Relaxed structures: Sr2OI2

Biaxial strain was applied to Sr2OI2 in the (100) plane. Positive strain is tensile. The atoms and the rest of the lattice relaxed, so that the only stress is the imposed one.

Sr2OI2 (Ibam), relaxed in r2SCAN (our DFT code):
{"group": "Ibam", "cell": {"a": 7.549, "b": 13.091, "c": 6.51}, "sites": [["I", "8j", 0.1507, 0.3498, 0.5], ["O", "4a", 0, 0, 0.25], ["Sr", "8j", 0.1702, 0.0891, 0.5]]}

Sr2OI2 (Ibam), relaxed in r2SCAN+D4 (our DFT code):
{"group": "Ibam", "cell": {"a": 7.467, "b": 13.066, "c": 6.497}, "sites": [["I", "8j", 0.1507, 0.3495, 0.5], ["O", "4a", 0, 0, 0.25], ["Sr", "8j", 0.1711, 0.0896, 0.5]]}

Sr2OI2 (Ibam), relaxed in SCAN+rVV10 (VASP):
{"group": "Ibam", "cell": {"a": 7.417, "b": 13.061, "c": 6.502}, "sites": [["I", "8j", 0.1504, 0.3495, 0.5], ["O", "4a", 0, 0, 0.25], ["Sr", "8j", 0.172, 0.0902, 0.5]]}

Sr2OI2 (Ibam), -1% biaxial strain in the (100) plane, relaxed in r2SCAN (our DFT code):
{"group": "Ibam", "cell": {"a": 7.685, "b": 12.96, "c": 6.444}, "sites": [["I", "8j", 0.1494, 0.3508, 0.5], ["O", "4a", 0, 0, 0.25], ["Sr", "8j", 0.1697, 0.0893, 0.5]]}

Sr2OI2 (Ibam), -1% biaxial strain in the (100) plane, relaxed in PBEsol (our DFT code):
{"group": "Ibam", "cell": {"a": 7.505, "b": 12.807, "c": 6.361}, "sites": [["I", "8j", 0.1468, 0.3508, 0.5], ["O", "4a", 0, 0, 0.25], ["Sr", "8j", 0.1722, 0.0901, 0.5]]}

Sr2OI2 (Ibam), -1% biaxial strain in the (100) plane, relaxed in r2SCAN+D4 (our DFT code):
{"group": "Ibam", "cell": {"a": 7.592, "b": 12.935, "c": 6.432}, "sites": [["I", "8j", 0.1491, 0.3505, 0.5], ["O", "4a", 0, 0, 0.25], ["Sr", "8j", 0.1709, 0.0897, 0.5]]}

Sr2OI2 (Ibam), -1% biaxial strain in the (100) plane, relaxed in SCAN+rVV10 (VASP):
{"group": "Ibam", "cell": {"a": 7.533, "b": 12.932, "c": 6.437}, "sites": [["I", "8j", 0.1487, 0.3503, 0.5], ["O", "4a", 0, 0, 0.25], ["Sr", "8j", 0.1721, 0.0903, 0.5]]}

Sr2OI2 (Ibam), +1% biaxial strain in the (100) plane, relaxed in r2SCAN (our DFT code):
{"group": "Ibam", "cell": {"a": 7.429, "b": 13.222, "c": 6.575}, "sites": [["I", "8j", 0.1521, 0.3489, 0.5], ["O", "4a", 0, 0, 0.25], ["Sr", "8j", 0.1702, 0.0891, 0.5]]}

Sr2OI2 (Ibam), +1% biaxial strain in the (100) plane, relaxed in PBEsol (our DFT code):
{"group": "Ibam", "cell": {"a": 7.271, "b": 13.066, "c": 6.489}, "sites": [["I", "8j", 0.1506, 0.3487, 0.5], ["O", "4a", 0, 0, 0.25], ["Sr", "8j", 0.1723, 0.0898, 0.5]]}

Sr2OI2 (Ibam), +1% biaxial strain in the (100) plane, relaxed in r2SCAN+D4 (our DFT code):
{"group": "Ibam", "cell": {"a": 7.353, "b": 13.196, "c": 6.561}, "sites": [["I", "8j", 0.1523, 0.3487, 0.5], ["O", "4a", 0, 0, 0.25], ["Sr", "8j", 0.1709, 0.0895, 0.5]]}

Sr2OI2 (Ibam), +1% biaxial strain in the (100) plane, relaxed in SCAN+rVV10 (VASP):
{"group": "Ibam", "cell": {"a": 7.309, "b": 13.193, "c": 6.567}, "sites": [["I", "8j", 0.152, 0.3487, 0.5], ["O", "4a", 0, 0, 0.25], ["Sr", "8j", 0.1716, 0.0901, 0.5]]}

Sr2OI2 (Ibam), +2% biaxial strain in the (100) plane, relaxed in r2SCAN (our DFT code):
{"group": "Ibam", "cell": {"a": 7.318, "b": 13.352, "c": 6.64}, "sites": [["I", "8j", 0.1537, 0.3481, 0.5], ["O", "4a", 0, 0, 0.25], ["Sr", "8j", 0.1698, 0.089, 0.5]]}

Sr2OI2 (Ibam), +2% biaxial strain in the (100) plane, relaxed in PBEsol (our DFT code):
{"group": "Ibam", "cell": {"a": 7.164, "b": 13.195, "c": 6.554}, "sites": [["I", "8j", 0.1527, 0.3478, 0.5], ["O", "4a", 0, 0, 0.25], ["Sr", "8j", 0.1717, 0.0899, 0.5]]}

Sr2OI2 (Ibam), +2% biaxial strain in the (100) plane, relaxed in r2SCAN+D4 (our DFT code):
{"group": "Ibam", "cell": {"a": 7.247, "b": 13.327, "c": 6.626}, "sites": [["I", "8j", 0.1541, 0.3479, 0.5], ["O", "4a", 0, 0, 0.25], ["Sr", "8j", 0.1704, 0.0895, 0.5]]}

Sr2OI2 (Ibam), +2% biaxial strain in the (100) plane, relaxed in SCAN+rVV10 (VASP):
{"group": "Ibam", "cell": {"a": 7.203, "b": 13.324, "c": 6.632}, "sites": [["I", "8j", 0.1543, 0.3477, 0.5], ["O", "4a", 0, 0, 0.25], ["Sr", "8j", 0.1712, 0.0901, 0.5]]}

Sr2OI2 (Ibam), +2% biaxial strain in the (100) plane, other dimensions held, relaxed in r2SCAN (our DFT code):
{"group": "Ibam", "cell": {"a": 7.549, "b": 13.352, "c": 6.64}, "sites": [["I", "8j", 0.1533, 0.3491, 0.5], ["O", "4a", 0, 0, 0.25], ["Sr", "8j", 0.168, 0.0879, 0.5]]}

Sr2OI2 (Ibam), +2% biaxial strain in the (100) plane, other dimensions held, relaxed in PBEsol (our DFT code):
{"group": "Ibam", "cell": {"a": 7.384, "b": 13.195, "c": 6.554}, "sites": [["I", "8j", 0.1509, 0.3489, 0.5], ["O", "4a", 0, 0, 0.25], ["Sr", "8j", 0.1705, 0.0886, 0.5]]}

Sr2OI2 (Ibam), +2% biaxial strain in the (100) plane, other dimensions held, relaxed in r2SCAN+D4 (our DFT code):
{"group": "Ibam", "cell": {"a": 7.467, "b": 13.327, "c": 6.626}, "sites": [["I", "8j", 0.1531, 0.3488, 0.5], ["O", "4a", 0, 0, 0.25], ["Sr", "8j", 0.1689, 0.0884, 0.5]]}

Sr2OI2 (Ibam), +2% biaxial strain in the (100) plane, other dimensions held, relaxed in SCAN+rVV10 (VASP):
{"group": "Ibam", "cell": {"a": 7.416, "b": 13.324, "c": 6.632}, "sites": [["I", "8j", 0.1524, 0.3487, 0.5], ["O", "4a", 0, 0, 0.25], ["Sr", "8j", 0.17, 0.0889, 0.5]]}
